Relaxed structures: Ta6O

Hydrostatic pressure was applied to Ta6O. The atoms and the lattice relaxed at each pressure.

Ta6O (C2/m), at 3 GPa, relaxed in r2SCAN:
{"group": "C2/m", "cell": {"a": 9.367, "b": 11.227, "c": 5.092, "beta": 122.42}, "sites": [["O", "4h", 0, 0.3729, 0.5], ["Ta", "2a", 0, 0, 0], ["Ta", "2c", 0, 0, 0.5], ["Ta", "4i", 0.162, 0.5, 0.4037], ["Ta", "8j", 0.0867, 0.2212, 0.3342], ["Ta", "8j", 0.2217, 0.3712, 0.9736]]}

Ta6O (C2/m), at 3 GPa, relaxed in PBEsol:
{"group": "C2/m", "cell": {"a": 9.304, "b": 11.154, "c": 5.071, "beta": 122.49}, "sites": [["O", "4h", 0, 0.3727, 0.5], ["Ta", "2a", 0, 0, 0], ["Ta", "2c", 0, 0, 0.5], ["Ta", "4i", 0.1596, 0.5, 0.4014], ["Ta", "8j", 0.0868, 0.2212, 0.3342], ["Ta", "8j", 0.2215, 0.3714, 0.9738]]}

Ta6O (C2/m), at 3 GPa, relaxed in HSE06:
{"group": "C2/m", "cell": {"a": 9.354, "b": 11.246, "c": 5.093, "beta": 122.42}, "sites": [["O", "4h", 0, 0.3719, 0.5], ["Ta", "2a", 0, 0, 0], ["Ta", "2c", 0, 0, 0.5], ["Ta", "4i", 0.1626, 0.5, 0.4057], ["Ta", "8j", 0.0864, 0.2204, 0.3344], ["Ta", "8j", 0.2212, 0.3713, 0.9728]]}

Ta6O (C2/m), at 6 GPa, relaxed in r2SCAN:
{"group": "C2/m", "cell": {"a": 9.327, "b": 11.179, "c": 5.071, "beta": 122.41}, "sites": [["O", "4h", 0, 0.3732, 0.5], ["Ta", "2a", 0, 0, 0], ["Ta", "2c", 0, 0, 0.5], ["Ta", "4i", 0.1611, 0.5, 0.4027], ["Ta", "8j", 0.0868, 0.2214, 0.3341], ["Ta", "8j", 0.2217, 0.3712, 0.974]]}

Ta6O (C2/m), at 6 GPa, relaxed in PBEsol:
{"group": "C2/m", "cell": {"a": 9.265, "b": 11.105, "c": 5.051, "beta": 122.48}, "sites": [["O", "4h", 0, 0.373, 0.5], ["Ta", "2a", 0, 0, 0], ["Ta", "2c", 0, 0, 0.5], ["Ta", "4i", 0.1589, 0.5, 0.4004], ["Ta", "8j", 0.0869, 0.2214, 0.3341], ["Ta", "8j", 0.2214, 0.3713, 0.9742]]}

Ta6O (C2/m), at 6 GPa, relaxed in HSE06:
{"group": "C2/m", "cell": {"a": 9.313, "b": 11.199, "c": 5.07, "beta": 122.39}, "sites": [["O", "4h", 0, 0.3722, 0.5], ["Ta", "2a", 0, 0, 0], ["Ta", "2c", 0, 0, 0.5], ["Ta", "4i", 0.1618, 0.5, 0.405], ["Ta", "8j", 0.0865, 0.2207, 0.3343], ["Ta", "8j", 0.2211, 0.3713, 0.9733]]}

Ta6O (C2/m), at 9 GPa, relaxed in r2SCAN:
{"group": "C2/m", "cell": {"a": 9.289, "b": 11.132, "c": 5.051, "beta": 122.4}, "sites": [["O", "4h", 0, 0.3735, 0.5], ["Ta", "2a", 0, 0, 0], ["Ta", "2c", 0, 0, 0.5], ["Ta", "4i", 0.1604, 0.5, 0.4018], ["Ta", "8j", 0.087, 0.2216, 0.3341], ["Ta", "8j", 0.2216, 0.3712, 0.9743]]}

Ta6O (C2/m), at 9 GPa, relaxed in PBEsol:
{"group": "C2/m", "cell": {"a": 9.229, "b": 11.058, "c": 5.032, "beta": 122.49}, "sites": [["O", "4h", 0, 0.3734, 0.5], ["Ta", "2a", 0, 0, 0], ["Ta", "2c", 0, 0, 0.5], ["Ta", "4i", 0.1581, 0.5, 0.3995], ["Ta", "8j", 0.087, 0.2216, 0.334], ["Ta", "8j", 0.2214, 0.3713, 0.9745]]}

Ta6O (C2/m), at 9 GPa, relaxed in HSE06:
{"group": "C2/m", "cell": {"a": 9.275, "b": 11.154, "c": 5.05, "beta": 122.37}, "sites": [["O", "4h", 0, 0.3725, 0.5], ["Ta", "2a", 0, 0, 0], ["Ta", "2c", 0, 0, 0.5], ["Ta", "4i", 0.1611, 0.5, 0.404], ["Ta", "8j", 0.0866, 0.221, 0.3342], ["Ta", "8j", 0.221, 0.3713, 0.9736]]}
